Relaxed structures: NaY2ScS4

Films of NaY2ScS4 with (010) faces were cut to different thicknesses. Each has the bulk's composition, and bare surfaces. Indices refer to the conventional cell of the ordered crystal (C2/m). On the hexagonal axes of the simpler crystal in which Na and Sc aren't told apart, (010) is of the type {11-20}. The in-plane lattice was held at the bulk's, and all atoms relaxed.

The (010) surface of NaY2ScS4 (C2/m), 3.9 Å film, relaxed in PBE:
16
Lattice="6.7634 0 0 -2.3438 12.5473 0 0 0 14.936" pbc="T T F"
Na -1.172 6.274 5.769
S 3.099 4.343 5.885
S 1.321 8.204 5.885
S 5.552 1.272 7.028
Y 1.084 2.779 6.992
Y 3.336 9.769 6.992
S -1.133 11.276 7.028
Sc 2.21 6.274 7.206
Sc 3.382 0 7.73
Y 4.508 3.495 7.944
S 0.039 5.002 7.908
S 4.38 7.545 7.908
Y -0.088 9.052 7.944
S 2.493 1.93 9.051
S 1.927 10.617 9.051
Na 0 0 9.167

The (010) surface of NaY2ScS4 (C2/m), 5.8 Å film, relaxed in PBE:
24
Lattice="6.7634 0 0 -2.3438 12.5473 0 0 0 16.8721" pbc="T T F"
S 5.447 1.577 6.377
S -1.027 10.971 6.377
Na -1.172 6.274 6.473
S 3.117 4.689 6.555
S 1.303 7.858 6.555
Y 1.026 2.985 6.676
Y 3.394 9.562 6.676
Sc 3.382 0 6.816
Na 0 0 8.436
S 2.23 1.48 8.436
Y 4.42 3.11 8.436
S -0.023 4.676 8.436
Sc 2.21 6.274 8.436
S 4.443 7.871 8.436
Y 0 9.438 8.436
S 2.189 11.067 8.436
Sc 3.382 0 10.057
Y 1.026 2.985 10.196
Y 3.394 9.562 10.196
S 3.117 4.689 10.317
S 1.303 7.858 10.317
Na -1.172 6.274 10.399
S 5.447 1.577 10.495
S -1.027 10.971 10.495

The (010) surface of NaY2ScS4 (C2/m), 7.7 Å film, relaxed in PBE:
32
Lattice="6.7634 0 0 -2.3438 12.5473 0 0 0 18.8081" pbc="T T F"
S 5.487 1.492 6.402
S 3.114 4.622 6.43
Na -1.172 6.274 6.405
S 1.306 7.926 6.43
S -1.067 11.056 6.402
Y 1.084 2.906 6.756
Y 3.336 9.641 6.756
Sc 3.382 0 6.918
Y 4.45 3.149 8.317
Sc 2.21 6.274 8.293
Y -0.03 9.399 8.317
Na 0 0 8.423
S 0.031 4.67 8.358
S 4.389 7.877 8.358
S 2.281 1.475 8.632
S 2.139 11.072 8.632
S 3.31 4.799 10.176
S 1.109 7.749 10.176
Na -1.172 6.274 10.385
Sc 3.382 0 10.515
S 5.561 1.604 10.45
Y 1.142 3.125 10.491
Y 3.278 9.422 10.491
S -1.141 10.944 10.45
Sc 2.21 6.274 11.89
Y 4.508 3.367 12.052
Y -0.088 9.18 12.052
Na 0 0 12.403
S 2.478 1.652 12.378
S 0.105 4.782 12.406
S 4.315 7.765 12.406
S 1.942 10.895 12.378

The (010) surface of NaY2ScS4 (C2/m), 9.7 Å film, relaxed in PBE:
40
Lattice="6.7634 0 0 -2.3438 12.5473 0 0 0 20.7441" pbc="T T F"
S 5.468 1.56 6.407
Na -1.172 6.274 6.421
S -1.048 10.987 6.407
S 3.119 4.681 6.528
S 1.301 7.866 6.528
Y 1.03 2.987 6.746
Y 3.39 9.56 6.746
Sc 3.382 0 6.918
Na 0 0 8.377
Y 4.445 3.156 8.379
S -0.007 4.725 8.386
Sc 2.21 6.274 8.369
S 4.427 7.822 8.386
Y -0.026 9.392 8.379
S 2.262 1.494 8.513
S 2.158 11.053 8.513
Sc 3.382 0 10.372
S 5.507 1.606 10.372
Y 1.088 3.098 10.372
S 3.258 4.79 10.372
Na -1.172 6.274 10.372
S 1.162 7.758 10.372
Y 3.332 9.45 10.372
S -1.087 10.942 10.372
S 2.262 1.494 12.231
S 2.158 11.053 12.231
Na 0 0 12.368
Y 4.445 3.156 12.366
S -0.007 4.725 12.358
Sc 2.21 6.274 12.375
S 4.427 7.822 12.358
Y -0.026 9.392 12.366
Sc 3.382 0 13.826
Y 1.03 2.987 13.998
Y 3.39 9.56 13.998
S 3.119 4.681 14.216
S 1.301 7.866 14.216
S 5.468 1.56 14.337
Na -1.172 6.274 14.323
S -1.048 10.987 14.337
